Crystal record: In6Mn2PtO8 (Fm-3m)

The starting structure is that of In6Ga2PtO8 (Fm-3m), with Ga replaced by Mn.

VASP relaxed the atoms and the lattice in PBE+U, with PBE PAW potentials (O, Mn_pv, In_d, Pt), a 520 eV cutoff, Gaussian smearing of 0.05 eV, U = 3.9 eV on Mn d and 4×4×4 k-points along the computed cell's own vectors. r2SCAN was run once at that geometry, with no U, from the same starting spins. The spins are collinear and spin–orbit coupling is left out, so no moment has an orbital part. An atom's moment is the part within a sphere round it, so the atoms' moments needn't add up to the cell's. In a test, such moments on V to Ni lay typically 0.2 to 0.4 μB from measured ordered moments. In a test, a search of spin orders like the one below ended with antiparallel spins for three in four known antiferromagnets, and with parallel ones for seven in eight ferromagnets.

Computing times, on virtual CPUs of a shared server
Method | k-points | Work | Runs | Total CPU time
PBE+U (VASP) | 4×4×4 | 1 cell of 17 atoms, relaxed | 7 | 3.7 h
r2SCAN (VASP) | 4×4×4 | 1 cell of 17 atoms, fixed geometry | 1 | 19 min
A total includes any relaxation, mostly from another method's geometry, and further runs for band edges, spin states, other properties or references, whose cells and meshes can differ.

In a metal, r2SCAN tends to overstate moments. The PBE+U formation energy is against the pure elements, each relaxed by the same method but with no U on Mn. It includes the fitted corrections of Wang et al. (2021) that the Materials Project uses: −0.687 eV for each O and −1.668 eV for each Mn. In a test on known compounds, such values lay typically 0.05 eV per atom from measured enthalpies, and over 0.18 in one case of ten. It doesn't show whether the crystal is stable against other compounds.

Net spin moment of the 17-atom cell: PBE+U gives 0.00 μB, r2SCAN gives 0.00 μB
Formation energy: PBE+U gives −1.635 eV/atom
Volume: PBE+U gives 16.17 Å³ per atom

In PBE+U the state given has antiparallel spins that cancel, and no gap or one of under 0.1 eV. Its spins started with sizes of 5 μB on Mn. The crystal was first relaxed from a start with parallel spins, and one other pattern of signs was then tried at that geometry. That lay 3 meV per atom of Mn below the first state, so it was relaxed in its turn and is the one given. The first had parallel spins, with a net moment of 9.97 μB for this cell. So small a difference leaves the true order open. The relaxation kept the symmetry of the atoms and their starting spins. Any distortions of under 0.02 Å were then averaged out.

The crystal is cubic (Fm-3m). Its 17-atom cell in extended XYZ format, in Å:
17
Lattice="0 5.1603 5.1603 5.1603 0 5.1603 5.1603 5.1603 0" pbc="T T T"
O 6.551 3.77 6.551
O 3.77 3.77 6.551
O 6.551 6.551 6.551
O 6.551 3.77 3.77
O 3.77 3.77 3.77
O 3.77 6.551 6.551
O 6.551 6.551 3.77
O 3.77 6.551 3.77
Mn 2.58 2.58 2.58
Mn 7.74 7.74 7.74
In 5.16 5.16 7.612
In 5.16 7.612 5.16
In 5.16 2.708 5.16
In 2.708 5.16 5.16
In 7.612 5.16 5.16
In 5.16 5.16 2.708
Pt 0 0 0

Spin moments in μB, in the same order of atoms:
PBE+U: 0.01 −0.01 −0.01 −0.01 0.01 0.01 0.01 −0.01 4.55 −4.55 0.00 0.00 0.00 0.00 0.00 0.00 0.00
r2SCAN: 0.03 −0.03 −0.03 −0.03 0.03 0.03 0.03 −0.03 4.36 −4.36 0.00 0.00 0.00 0.00 0.00 0.00 0.00